Hexagonal Hf6BSn2 from first principles

This crystal was modelled from Ti6BSn2 (P-62m; itself made from Ni6BSi2 by substitution) by replacing Ti by Hf.

Method
VASP relaxed the cell in PBE, with PBE PAW potentials (B, Sn_d, Hf_pv), a 520 eV cutoff, Gaussian smearing of 0.1 eV. A copy was also relaxed with the machine-learned potential PET-OMat-S.

Computing times, on virtual CPUs of a shared server
Method | k-points | One run
PBE (VASP) | 6×6×10 | 2.9 min on 2 CPUs
LAK (VASP) | 6×6×10 | 5.3 min on 4 CPUs
PET-OMat-S | n/a | under 1 s on 1 CPU
One run is the wall time to compute the 9-atom cell from scratch, at fixed geometry with those k-points, plus any analysis of its bands, orbitals and charges, which differs between methods.

The density of states is a broadened average over interpolated bands, and can be 20% or more from the value at the Fermi level itself.

Structure
The crystal is hexagonal (P-62m). Its primitive cell in fractional coordinates:
a, b, c = 7.585, 7.585, 3.635 Å; α, β, γ = 90°, 90°, 120°
B 0 0 0.5
Hf 0 0.7703 0
Hf 0.7703 0 0
Hf 0 0.387 0.5
Hf 0.387 0 0.5
Hf 0.2297 0.2297 0
Hf 0.613 0.613 0.5
Sn 0.6667 0.3333 0
Sn 0.3333 0.6667 0

Properties
Property | Method and value
Formation energy (eV/atom) | PBE gives −0.400, PET-OMat-S gives −0.365
Volume per atom (Å³) | PBE gives 20.12, PET-OMat-S gives 20.21
Bulk modulus (GPa) | PET-OMat-S gives 117
Density of states at E_F (states/eV per atom) | PBE gives 0.47

It has no band gap in PBE, and the states at the Fermi level are mainly Hf d.

Stability
At 0 K, PET-OMat-S finds no imaginary vibration in a supercell of 18 atoms.